Crystal record: BaBe2P2 (P-3m1)

BaBe2P2 was modelled from SrBe2P2 (P-3m1) by replacing Sr by Ba.

Method
We optimised the atoms and lattice with plane-wave r2SCAN in VASP, keeping the symmetry. We then ran the hybrid HSE06 (Quantum ESPRESSO) on the result.

Computing times, on virtual CPUs of a shared Intel Xeon server
Method | k-points | One run
r2SCAN (VASP) | 8×8×4 | not given
TPSS (Quantum ESPRESSO) | 8×8×4 | 2.8 min on 1 CPU
HSE06 (Quantum ESPRESSO) | 5×5×2 | 5 min on 2 CPUs
HSEsol (VASP) | 5×5×2 | not given
One run is the wall time to compute the 5-atom cell from scratch, at fixed geometry with those k-points, plus any analysis of its bands, orbitals and charges, which differs between methods.

The HSE06 k-mesh misses a band edge, which was reached by a step of 0.21 eV along the r2SCAN bands. The formation energy's elemental references include orthorhombic P. A mobility here is the drift mobility that phonons alone allow, with no impurities, defects or alloy disorder; a Hall mobility can be 0.6 to 2 times that. It is from the Boltzmann equation at the r2SCAN geometry, with bands fitted to a separate HSE06 run and spin–orbit coupling added. The phonons and couplings are PBEsol's, as the program for them takes no meta-GGA. The phonons are adjusted to match the speeds of sound and zone-centre vibrations of r2SCAN (VASP), and PBEsol's permittivity is lowered by a rule tuned to measured ones. In tests with r2SCAN the mobility was 0.7 to 1.2 times the highest measured one for the purest crystals (Si, Ge, GaAs and InP). Across 33 crystals this ratio was typically 1.3, as it was with PBEsol, and between 0.8 and 5 in four cases out of five. A change of under about 10% can be numerical. For electrons, two kinds of valley lie so close in energy that HSE06's usual error could change the mobility greatly.

Structure
The crystal is trigonal (P-3m1). Its primitive cell in POSCAR format:
BaBe2P2
1.0
3.8663 0 0
-1.9332 3.3483 0
0 0 7.2869
Be P Ba
2 2 1
Direct
0.3333 0.6667 0.3879
0.6667 0.3333 0.6121
0.3333 0.6667 0.6936
0.6667 0.3333 0.3064
0 0 0

Properties
Band gap (eV): r2SCAN gives 0.31, HSE06 gives 0.62
Formation energy (eV/atom): r2SCAN gives −0.714
Volume per atom (Å³): r2SCAN gives 18.87
Electron mobility at 300 K (mean over directions), in cm²/(V s): r2SCAN gives 118.8

In r2SCAN the valence edge is mainly P p; the conduction edge is mainly Ba d. All-electron PBEsol in the program FLEUR disagrees on the band gap, giving 0.00 eV. Local-orbital PBEsol in the program GPAW disagrees on the band gap, giving 0.00 eV.

Stability
At 0 K, r2SCAN finds no imaginary vibration at the zone centre.